Relaxed structures: AuCuIn

In AuCuIn, every Cu atom was replaced by Ni, Pd or Ag. Each began in the structure of AuCuIn, and the atoms and the lattice relaxed within its symmetry.

AuNiIn (P63/mmc), unstable to distortion according to a learned potential, relaxed in PBEsol (GPAW):
{"group": "P6_3/mmc", "cell": {"a": 4.447, "c": 5.523}, "sites": [["Au", "2a", 0, 0, 0], ["In", "2c", "1/3", "2/3", 0.25], ["Ni", "2d", "1/3", "2/3", 0.75]]}

AuPdIn (P63/mmc), held on the lattice of AuCuIn, relaxed in PBEsol (GPAW):
{"group": "P6_3/mmc", "cell": {"a": 4.542, "c": 5.55}, "sites": [["Au", "2a", 0, 0, 0], ["In", "2c", "1/3", "2/3", 0.25], ["Pd", "2d", "1/3", "2/3", 0.75]]}
